Relaxed structures: Mo3Pt

In Mo3Pt, a fraction x of the Pt atoms was replaced by Cu. Every composition used one cell of 8 atoms with 2 of these sites, and the atoms and the lattice relaxed.

Mo3Pt (Pm-3n), relaxed in GAM (VASP):
{"group": "Pm-3n", "cell": {"a": 5.002}, "sites": [["Mo", "6c", 0, 0.5, 0.25], ["Pt", "2a", 0, 0, 0]]}

Mo3Pt (Pm-3n), relaxed in LDA (GPAW):
{"group": "Pm-3n", "cell": {"a": 4.92}, "sites": [["Mo", "6c", 0, 0.5, 0.25], ["Pt", "2a", 0, 0, 0]]}

Mo6CuPt (Pm-3), relaxed in r2SCAN (VASP):
{"group": "Pm-3", "cell": {"a": 4.944}, "sites": [["Cu", "1a", 0, 0, 0], ["Mo", "6f", 0, 0.5, 0.2458], ["Pt", "1b", 0.5, 0.5, 0.5]]}

Mo6CuPt (Pm-3), relaxed in GAM (VASP):
{"group": "Pm-3", "cell": {"a": 4.962}, "sites": [["Cu", "1a", 0, 0, 0], ["Mo", "6f", 0, 0.5, 0.2473], ["Pt", "1b", 0.5, 0.5, 0.5]]}

Mo6CuPt (Pm-3), relaxed in LDA (GPAW):
{"group": "Pm-3", "cell": {"a": 4.874}, "sites": [["Cu", "1a", 0, 0, 0], ["Mo", "6f", 0, 0.5, 0.2459], ["Pt", "1b", 0.5, 0.5, 0.5]]}

Mo6CuPt (Pm-3), relaxed in HSE06 (VASP):
{"group": "Pm-3", "cell": {"a": 4.919}, "sites": [["Cu", "1a", 0, 0, 0], ["Mo", "6f", 0, 0.5, 0.2446], ["Pt", "1b", 0.5, 0.5, 0.5]]}

Mo6CuPt (Pm-3), relaxed in AM05 (SIESTA):
{"group": "Pm-3", "cell": {"a": 4.912}, "sites": [["Cu", "1a", 0, 0, 0], ["Mo", "6f", 0, 0.5, 0.2464], ["Pt", "1b", 0.5, 0.5, 0.5]]}

Mo3Cu (Pm-3n), relaxed in GAM (VASP):
{"group": "Pm-3n", "cell": {"a": 4.918}, "sites": [["Cu", "2a", 0, 0, 0], ["Mo", "6c", 0, 0.5, 0.25]]}

Mo3Cu (Pm-3n), relaxed in HSE06 (VASP):
{"group": "Pm-3n", "cell": {"a": 4.877}, "sites": [["Cu", "2a", 0, 0, 0], ["Mo", "6c", 0, 0.5, 0.25]]}
